Relaxed structures: Ta2WRu

Films of Ta2WRu with (110) faces were cut to different thicknesses. Each has the bulk's composition, and bare surfaces. The in-plane lattice was held at the bulk's, and all atoms relaxed.

The (110) surface of Ta2WRu (P4/mmm), 4.5 Å film, relaxed in PBEsol:
8
Lattice="6.356 0 0 0 4.4891 0 0 0 15.2437" pbc="T T F"
Ta 1.582 2.245 6.545
Ta 4.774 2.245 6.545
W 0 0 6.604
Ru 3.178 0 6.697
Ru 3.178 2.245 8.546
W 0 2.245 8.639
Ta 1.582 0 8.699
Ta 4.774 0 8.699

The (110) surface of Ta2WRu (P4/mmm), 6.7 Å film, relaxed in PBEsol:
12
Lattice="6.356 0 0 0 4.4891 0 0 0 17.4874" pbc="T T F"
W 0 0 6.536
Ta 1.597 2.245 6.548
Ta 4.759 2.245 6.548
Ru 3.178 0 6.667
Ta 1.59 0 8.744
Ta 4.766 0 8.744
W 0 2.245 8.744
Ru 3.178 2.245 8.744
Ru 3.178 0 10.82
Ta 1.597 2.245 10.939
Ta 4.759 2.245 10.939
W 0 0 10.952

The (110) surface of Ta2WRu (P4/mmm), 9.0 Å film, relaxed in PBEsol:
16
Lattice="6.356 0 0 0 4.4891 0 0 0 19.7311" pbc="T T F"
W 0 0 6.532
Ta 1.586 2.245 6.544
Ta 4.77 2.245 6.544
Ru 3.178 0 6.691
Ta 1.592 0 8.717
Ta 4.764 0 8.717
W 0 2.245 8.74
Ru 3.178 2.245 8.788
Ru 3.178 0 10.943
W 0 0 10.991
Ta 1.592 2.245 11.014
Ta 4.764 2.245 11.014
Ru 3.178 2.245 13.04
Ta 1.586 0 13.188
Ta 4.77 0 13.188
W 0 2.245 13.2

The (110) surface of Ta2WRu (P4/mmm), 11.2 Å film, relaxed in PBEsol:
20
Lattice="6.356 0 0 0 4.4891 0 0 0 21.9749" pbc="T T F"
W 0 0 6.531
Ta 1.589 2.245 6.543
Ta 4.767 2.245 6.543
Ru 3.178 0 6.698
Ta 1.591 0 8.724
Ta 4.765 0 8.724
W 0 2.245 8.732
Ru 3.178 2.245 8.784
W 0 0 10.987
Ru 3.178 0 10.987
Ta 1.591 2.245 10.987
Ta 4.765 2.245 10.987
W 0 2.245 13.243
Ru 3.178 2.245 13.191
Ta 1.591 0 13.251
Ta 4.765 0 13.251
Ru 3.178 0 15.277
W 0 0 15.444
Ta 1.589 2.245 15.432
Ta 4.767 2.245 15.432
